Relaxed structures: Sb2Te3

In Sb2Te3, every Sb atom was replaced by Sc, Ga or In. Each began in the structure of Sb2Te3, and the atoms and the lattice relaxed within its symmetry.

In2Te3 (R-3m), held on the lattice of Sb2Te3, relaxed in PBE+D3(BJ) (VASP):
{"group": "R-3m", "cell": {"a": 4.274, "c": 29.824}, "sites": [["In", "6c", 0, 0, 0.3998], ["Te", "3a", 0, 0, 0], ["Te", "6c", 0, 0, 0.2152]]}
